Relaxed structures: Ga2SeS

Sheets with different numbers of (0001) layers were taken from layered Ga2SeS, stacked as in the bulk. Indices refer to the conventional cell of the ordered crystal (R3m). Each sheet stands free in vacuum, and its atoms and in-plane lattice relaxed.

A sheet of Ga2SeS (R3m), 4 layers, relaxed in PBE+D3(BJ) (GPAW):
16
Lattice="3.6937 0 0 -1.8468 3.1988 0 0 0 41.1353" pbc="T T F"
Se 1.847 1.066 6.494
Ga 0 0 7.723
Ga 0 0 10.177
S 1.847 1.066 11.235
Se 0 2.133 14.304
Ga 1.847 1.066 15.528
Ga 1.847 1.066 17.98
S 0 2.133 19.037
Se 0 0 22.093
Ga 0 2.133 23.318
Ga 0 2.133 25.77
S 0 0 26.827
Se 1.847 1.066 29.898
Ga 0 0 31.123
Ga 0 0 33.578
S 1.847 1.066 34.639
